Relaxed structures: Mo3S5Se

The amount of Cl in Mo3S5Se was varied, by putting it in place of one S atom (site 3 of 5) in cells of 27, 18 and 9 atoms. In each cell the atoms and the lattice relaxed.

Cl substituting for S (site 3 of 5) in Mo3S5Se (Cm), 6.67% Cl, relaxed in PBE+D3(BJ) (GPAW):
27
Lattice="6.1341 -4.7532 0.0379 6.1341 4.7532 0.0379 -4.9989 0 8.1025" pbc="T T T"
Mo 0.02 0 0.039
Mo 6.16 -1.585 0.053
Mo 6.16 1.585 0.053
S 1.703 -1.592 0.684
S 7.839 0 0.724
S 1.703 1.592 0.684
S 4.732 -3.158 1.184
S 4.739 0 1.168
S 4.732 3.158 1.184
Mo 6.543 -3.145 2.744
Mo 6.551 0 2.75
Mo 6.543 3.145 2.744
S 2.096 -3.18 3.398
Cl 2.188 0 3.386
S 2.096 3.18 3.398
S 5.101 -1.586 3.834
S -0.998 0 3.803
S 5.101 1.586 3.834
Mo 6.892 -1.597 5.43
Mo 0.767 0 5.425
Mo 6.892 1.597 5.43
S 2.418 -1.589 6.117
S -3.737 0 6.076
S 2.418 1.589 6.117
Se -0.822 -1.576 6.575
Se 5.323 0 6.612
Se -0.822 1.576 6.575

Cl substituting for S (site 3 of 5) in Mo3S5Se (Cm), 10% Cl, relaxed in PBE+D3(BJ) (GPAW):
18
Lattice="-6.153 1.591 -0.0387 -0.0067 6.3374 0.0023 -1.1384 -1.586 -8.1375" pbc="T T T"
Mo -7.271 3.177 -8.155
Mo -7.281 6.34 -8.141
S -5.593 1.594 -7.492
S -5.594 4.758 -7.492
S -2.542 0.005 -6.993
S -2.549 3.157 -6.99
Mo -6.886 1.597 -5.469
Mo -6.89 4.752 -5.471
S -5.2 3.178 -4.786
Cl -5.074 6.339 -4.776
S -2.176 1.583 -4.357
S -2.151 4.748 -4.329
Mo -0.388 1.583 -2.754
Mo -6.531 6.346 -2.76
S -4.885 1.602 -2.055
S -4.886 4.752 -2.066
Se -1.961 3.173 -1.565
Se -1.964 6.328 -1.562

Cl substituting for S (site 3 of 5) in Mo3S5Se (Cm), 20% Cl, spin-polarized, relaxed in PBE+D3(BJ) (GPAW):
9
Lattice="0 -3.1871 0 -6.2209 1.5936 -0.062 -1.1822 1.5936 -8.1061" pbc="T T T"
Mo -1.179 -1.594 -8.075
S -5.729 1.594 -7.483
S -2.585 0 -6.951
Mo -0.786 0 -5.383
Cl -5.105 0 -4.782
S -2.189 -1.594 -4.344
Mo -6.622 0 -2.823
S -4.985 1.594 -2.077
Se -1.972 0 -1.568
